Relaxed structures: HfPtPd2

The amount of Cu in HfPtPd2 was varied, by putting it in place of one Pd atom in cells of 32, 16 and 8 atoms. In each cell the atoms and the lattice relaxed.

HfPtPd2 (P4/mmm), relaxed in LDA (VASP):
{"group": "P4/mmm", "cell": {"a": 3.918, "c": 3.965}, "sites": [["Hf", "1a", 0, 0, 0], ["Pd", "2e", 0, 0.5, 0.5], ["Pt", "1c", 0.5, 0.5, 0]]}

HfPtPd2 (P4/mmm), relaxed in rMS-RPBEl (VASP):
{"group": "P4/mmm", "cell": {"a": 3.958, "c": 4.007}, "sites": [["Hf", "1a", 0, 0, 0], ["Pd", "2e", 0, 0.5, 0.5], ["Pt", "1c", 0.5, 0.5, 0]]}

Cu substituting for Pd in HfPtPd2 (P4/mmm), 6.25% Cu, relaxed in r2SCAN (our DFT code):
{"group": "Fmmm", "cell": {"a": 8.093, "b": 15.792, "c": 15.856}, "sites": [["Cu", "4a", 0, 0, 0], ["Hf", "16j", 0.25, 0.25, 0.1247], ["Hf", "16n", 0.2475, 0, 0.3744], ["Pd", "4b", 0, 0, 0.5], ["Pd", "8c", 0, 0.25, 0.25], ["Pd", "8h", 0, 0.2498, 0], ["Pd", "8i", 0, 0, 0.2501], ["Pd", "16m", 0, 0.1224, 0.1236], ["Pd", "16m", 0, 0.1255, 0.3753], ["Pt", "16k", 0.25, 0.1253, 0.25], ["Pt", "16o", 0.2483, 0.123, 0]]}

Cu substituting for Pd in HfPtPd2 (P4/mmm), 6.25% Cu, relaxed in PBEsol (our DFT code):
{"group": "Fmmm", "cell": {"a": 8.022, "b": 15.713, "c": 15.789}, "sites": [["Cu", "4b", 0, 0, 0.5], ["Hf", "16j", 0.25, 0.25, 0.1247], ["Hf", "16n", 0.2478, 0, 0.1255], ["Pd", "4a", 0, 0, 0], ["Pd", "8c", 0, 0.25, 0.25], ["Pd", "8h", 0, 0.2499, 0.5], ["Pd", "8i", 0, 0, 0.25], ["Pd", "16m", 0, 0.1226, 0.3763], ["Pd", "16m", 0, 0.1254, 0.1248], ["Pt", "16k", 0.25, 0.1253, 0.25], ["Pt", "16o", 0.2484, 0.1231, 0.5]]}

Cu substituting for Pd in HfPtPd2 (P4/mmm), 12.5% Cu, relaxed in r2SCAN (our DFT code):
{"group": "Immm", "cell": {"a": 7.872, "b": 7.9, "c": 8.126}, "sites": [["Cu", "2b", 0, 0.5, 0.5], ["Hf", "8l", 0, 0.2484, 0.2474], ["Pd", "2a", 0, 0, 0], ["Pd", "2c", 0, 0, 0.5], ["Pd", "2d", 0, 0.5, 0], ["Pd", "8n", 0.2439, 0.2526, 0.5], ["Pt", "8m", 0.2458, 0.5, 0.2505]]}

Cu substituting for Pd in HfPtPd2 (P4/mmm), 12.5% Cu, relaxed in PBEsol (our DFT code):
{"group": "Immm", "cell": {"a": 7.833, "b": 7.868, "c": 8.051}, "sites": [["Cu", "2b", 0, 0.5, 0.5], ["Hf", "8l", 0, 0.2486, 0.2476], ["Pd", "2a", 0, 0, 0], ["Pd", "2c", 0, 0, 0.5], ["Pd", "2d", 0, 0.5, 0], ["Pd", "8n", 0.2445, 0.2524, 0.5], ["Pt", "8m", 0.2462, 0.5, 0.2504]]}

Cu substituting for Pd in HfPtPd2 (P4/mmm), 25% Cu, relaxed in r2SCAN (our DFT code):
8
Lattice="-3.9072 3.9251 0 -3.9072 -3.9251 0 3.9072 0 4.0986" pbc="T T T"
Pt -1.954 -1.963 0
Hf -3.907 0 0
Hf 0 0 0
Pt -1.954 1.963 0
Pd 0 -1.963 2.049
Pd -1.954 0 2.049
Pd 1.954 0 2.049
Cu 0 1.963 2.049

Cu substituting for Pd in HfPtPd2 (P4/mmm), 25% Cu, relaxed in PBEsol (our DFT code):
8
Lattice="-3.8928 3.9077 0 -3.8928 -3.9077 0 3.8928 0 4.0571" pbc="T T T"
Pt -1.946 -1.954 0
Hf -3.893 0 0
Hf 0 0 0
Pt -1.946 1.954 0
Pd 0 -1.954 2.029
Pd -1.946 0 2.029
Pd 1.946 0 2.029
Cu 0 1.954 2.029

Cu substituting for Pd in HfPtPd2 (P4/mmm), 25% Cu, relaxed in LDA (VASP):
8
Lattice="-3.8565 3.876 0 -3.8565 -3.876 0 3.8565 0 4.0271" pbc="T T T"
Pt -1.928 -1.938 0
Hf -3.857 0 0
Hf 0 0 0
Pt -1.928 1.938 0
Pd 0 -1.938 2.014
Pd -1.928 0 2.014
Pd 1.928 0 2.014
Cu 0 1.938 2.014

Cu substituting for Pd in HfPtPd2 (P4/mmm), 25% Cu, relaxed in rMS-RPBEl (VASP):
8
Lattice="-3.9012 3.9135 0 -3.9012 -3.9135 0 3.9012 0 4.0712" pbc="T T T"
Pt -1.951 -1.957 0
Hf -3.901 0 0
Hf 0 0 0
Pt -1.951 1.957 0
Pd 0 -1.957 2.036
Pd -1.951 0 2.036
Pd 1.951 0 2.036
Cu 0 1.957 2.036
